Relaxed structures: RbKAg2Se2

In RbKAg2Se2, every Ag atom was replaced by Cu or Au. Each began in the structure of RbKAg2Se2, and the atoms and the lattice relaxed within its symmetry.

RbKAg2Se2 (P-3m1), relaxed in PBEsol (VASP):
{"group": "P-3m1", "cell": {"a": 4.483, "c": 9.559}, "sites": [["Ag", "2d", "1/3", "2/3", 0.2599], ["K", "1b", 0, 0, 0.5], ["Rb", "1a", 0, 0, 0], ["Se", "2d", "1/3", "2/3", 0.7412]]}

RbKAg2Se2 (P-3m1), relaxed in optPBE-vdW (VASP):
{"group": "P-3m1", "cell": {"a": 4.62, "c": 9.556}, "sites": [["Ag", "2d", "1/3", "2/3", 0.2616], ["K", "1b", 0, 0, 0.5], ["Rb", "1a", 0, 0, 0], ["Se", "2d", "1/3", "2/3", 0.7402]]}

RbKAg2Se2 (P-3m1), relaxed in LDA (SIESTA):
{"group": "P-3m1", "cell": {"a": 4.481, "c": 9.063}, "sites": [["Ag", "2d", "1/3", "2/3", 0.2628], ["K", "1b", 0, 0, 0.5], ["Rb", "1a", 0, 0, 0], ["Se", "2d", "1/3", "2/3", 0.7392]]}

RbKCu2Se2 (P-3m1), relaxed in PBEsol (VASP):
{"group": "P-3m1", "cell": {"a": 4.134, "c": 9.929}, "sites": [["Cu", "2d", "1/3", "2/3", 0.2584], ["K", "1b", 0, 0, 0.5], ["Rb", "1a", 0, 0, 0], ["Se", "2d", "1/3", "2/3", 0.7416]]}

RbKCu2Se2 (P-3m1), relaxed in optPBE-vdW (VASP):
{"group": "P-3m1", "cell": {"a": 4.252, "c": 9.995}, "sites": [["Cu", "2d", "1/3", "2/3", 0.2592], ["K", "1b", 0, 0, 0.5], ["Rb", "1a", 0, 0, 0], ["Se", "2d", "1/3", "2/3", 0.7409]]}

RbKCu2Se2 (P-3m1), relaxed in LDA (SIESTA):
{"group": "P-3m1", "cell": {"a": 4.133, "c": 9.531}, "sites": [["Cu", "2d", "1/3", "2/3", 0.2593], ["K", "1b", 0, 0, 0.5], ["Rb", "1a", 0, 0, 0], ["Se", "2d", "1/3", "2/3", 0.7402]]}

RbKAu2Se2 (P-3m1), relaxed in PBEsol (VASP):
{"group": "P-3m1", "cell": {"a": 4.437, "c": 9.757}, "sites": [["Au", "2d", "1/3", "2/3", 0.2586], ["K", "1b", 0, 0, 0.5], ["Rb", "1a", 0, 0, 0], ["Se", "2d", "1/3", "2/3", 0.7418]]}

RbKAu2Se2 (P-3m1), relaxed in optPBE-vdW (VASP):
{"group": "P-3m1", "cell": {"a": 4.567, "c": 9.761}, "sites": [["Au", "2d", "1/3", "2/3", 0.2599], ["K", "1b", 0, 0, 0.5], ["Rb", "1a", 0, 0, 0], ["Se", "2d", "1/3", "2/3", 0.741]]}

RbKAu2Se2 (P-3m1), relaxed in LDA (SIESTA):
{"group": "P-3m1", "cell": {"a": 4.459, "c": 9.258}, "sites": [["Au", "2d", "1/3", "2/3", 0.2598], ["K", "1b", 0, 0, 0.5], ["Rb", "1a", 0, 0, 0], ["Se", "2d", "1/3", "2/3", 0.7401]]}

RbKAu2Se2 (P-3m1), held on the lattice of RbKAg2Se2, relaxed in r2SCAN (VASP):
{"group": "P-3m1", "cell": {"a": 4.55, "c": 9.529}, "sites": [["Au", "2d", "1/3", "2/3", 0.2602], ["K", "1b", 0, 0, 0.5], ["Rb", "1a", 0, 0, 0], ["Se", "2d", "1/3", "2/3", 0.7403]]}

RbKAu2Se2 (P-3m1), held on the lattice of RbKAg2Se2, relaxed in PBEsol (VASP):
{"group": "P-3m1", "cell": {"a": 4.483, "c": 9.559}, "sites": [["Au", "2d", "1/3", "2/3", 0.259], ["K", "1b", 0, 0, 0.5], ["Rb", "1a", 0, 0, 0], ["Se", "2d", "1/3", "2/3", 0.7415]]}

RbKAu2Se2 (P-3m1), held on the lattice of RbKAg2Se2, relaxed in optPBE-vdW (VASP):
{"group": "P-3m1", "cell": {"a": 4.62, "c": 9.556}, "sites": [["Au", "2d", "1/3", "2/3", 0.2603], ["K", "1b", 0, 0, 0.5], ["Rb", "1a", 0, 0, 0], ["Se", "2d", "1/3", "2/3", 0.7406]]}

RbKAu2Se2 (P-3m1), held on the lattice of RbKAg2Se2, relaxed in LDA (SIESTA):
{"group": "P-3m1", "cell": {"a": 4.481, "c": 9.062}, "sites": [["Au", "2d", "1/3", "2/3", 0.2611], ["K", "1b", 0, 0, 0.5], ["Rb", "1a", 0, 0, 0], ["Se", "2d", "1/3", "2/3", 0.7393]]}
